Relaxed structures: PCl3

Hydrostatic pressure was applied to PCl3. The atoms and the lattice relaxed at each pressure.

PCl3 (P63), relaxed in HSE06+D3 (VASP):
{"group": "P6_3", "cell": {"a": 6.694, "c": 6.811}, "sites": [["Cl", "6c", 0.1005, 0.3696, 0.8684], ["P", "2b", "1/3", "2/3", 0.0066]]}

PCl3 (P63), relaxed in rVV10 (our DFT code):
{"group": "P6_3", "cell": {"a": 6.406, "c": 6.342}, "sites": [["Cl", "6c", 0.0767, 0.3513, 0.8647], ["P", "2b", "1/3", "2/3", 0.0178]]}

PCl3 (P63), relaxed in r2SCAN+D3(BJ) (our DFT code):
{"group": "P6_3", "cell": {"a": 6.568, "c": 6.306}, "sites": [["Cl", "6c", 0.0966, 0.36, 0.8651], ["P", "2b", "1/3", "2/3", 0.0166]]}

PCl3 (P63), relaxed in PBEsol+D3(BJ) (GPAW):
{"group": "P6_3", "cell": {"a": 6.248, "c": 6.116}, "sites": [["Cl", "6c", 0.07, 0.3505, 0.8634], ["P", "2b", "1/3", "2/3", 0.0217]]}

PCl3 (P63), relaxed in LDA (CP2K):
{"group": "P6_3", "cell": {"a": 6.232, "c": 6.011}, "sites": [["Cl", "6c", 0.075, 0.347, 0.863], ["P", "2b", "1/3", "2/3", 0.0229]]}

PCl3 (P63), at 0.5 GPa, relaxed in HSE06+D3 (VASP):
{"group": "P6_3", "cell": {"a": 6.475, "c": 6.607}, "sites": [["Cl", "6c", 0.0879, 0.3621, 0.8673], ["P", "2b", "1/3", "2/3", 0.0098]]}

PCl3 (P63), at 0.5 GPa, relaxed in rVV10 (our DFT code):
{"group": "P6_3", "cell": {"a": 6.323, "c": 6.224}, "sites": [["Cl", "6c", 0.0722, 0.3481, 0.8639], ["P", "2b", "1/3", "2/3", 0.0202]]}

PCl3 (P63), at 0.5 GPa, relaxed in r2SCAN+D3(BJ) (our DFT code):
{"group": "P6_3", "cell": {"a": 6.448, "c": 6.159}, "sites": [["Cl", "6c", 0.0903, 0.3556, 0.8641], ["P", "2b", "1/3", "2/3", 0.0196]]}

PCl3 (P63), at 0.5 GPa, relaxed in PBEsol+D3(BJ) (GPAW):
{"group": "P6_3", "cell": {"a": 6.173, "c": 5.996}, "sites": [["Cl", "6c", 0.0663, 0.3473, 0.8624], ["P", "2b", "1/3", "2/3", 0.0245]]}

PCl3 (P63), at 0.5 GPa, relaxed in LDA (CP2K):
{"group": "P6_3", "cell": {"a": 6.159, "c": 5.929}, "sites": [["Cl", "6c", 0.0703, 0.3444, 0.8623], ["P", "2b", "1/3", "2/3", 0.0249]]}

PCl3 (P63), at 1 GPa, relaxed in HSE06+D3 (VASP):
{"group": "P6_3", "cell": {"a": 6.355, "c": 6.456}, "sites": [["Cl", "6c", 0.0812, 0.3578, 0.8665], ["P", "2b", "1/3", "2/3", 0.0124]]}

PCl3 (P63), at 1 GPa, relaxed in rVV10 (our DFT code):
{"group": "P6_3", "cell": {"a": 6.269, "c": 6.123}, "sites": [["Cl", "6c", 0.0698, 0.3459, 0.8631], ["P", "2b", "1/3", "2/3", 0.0225]]}

PCl3 (P63), at 1 GPa, relaxed in r2SCAN+D3(BJ) (our DFT code):
{"group": "P6_3", "cell": {"a": 6.368, "c": 6.05}, "sites": [["Cl", "6c", 0.0861, 0.3527, 0.8633], ["P", "2b", "1/3", "2/3", 0.0219]]}

PCl3 (P63), at 1 GPa, relaxed in PBEsol+D3(BJ) (GPAW):
{"group": "P6_3", "cell": {"a": 6.112, "c": 5.914}, "sites": [["Cl", "6c", 0.0629, 0.3449, 0.8617], ["P", "2b", "1/3", "2/3", 0.0266]]}

PCl3 (P63), at 1 GPa, relaxed in LDA (CP2K):
{"group": "P6_3", "cell": {"a": 6.104, "c": 5.864}, "sites": [["Cl", "6c", 0.0665, 0.3424, 0.8618], ["P", "2b", "1/3", "2/3", 0.0265]]}

PCl3 (P63), at 1.5 GPa, relaxed in HSE06+D3 (VASP):
{"group": "P6_3", "cell": {"a": 6.275, "c": 6.329}, "sites": [["Cl", "6c", 0.0774, 0.3547, 0.8657], ["P", "2b", "1/3", "2/3", 0.0148]]}

PCl3 (P63), at 1.5 GPa, relaxed in rVV10 (our DFT code):
{"group": "P6_3", "cell": {"a": 6.218, "c": 6.053}, "sites": [["Cl", "6c", 0.0669, 0.344, 0.8626], ["P", "2b", "1/3", "2/3", 0.0241]]}

PCl3 (P63), at 1.5 GPa, relaxed in r2SCAN+D3(BJ) (our DFT code):
{"group": "P6_3", "cell": {"a": 6.303, "c": 5.973}, "sites": [["Cl", "6c", 0.0823, 0.3504, 0.8627], ["P", "2b", "1/3", "2/3", 0.0236]]}

PCl3 (P63), at 1.5 GPa, relaxed in PBEsol+D3(BJ) (GPAW):
{"group": "P6_3", "cell": {"a": 6.064, "c": 5.843}, "sites": [["Cl", "6c", 0.0603, 0.343, 0.8611], ["P", "2b", "1/3", "2/3", 0.0285]]}

PCl3 (P63), at 1.5 GPa, relaxed in LDA (CP2K):
{"group": "P6_3", "cell": {"a": 6.051, "c": 5.823}, "sites": [["Cl", "6c", 0.0624, 0.3406, 0.8615], ["P", "2b", "1/3", "2/3", 0.0274]]}
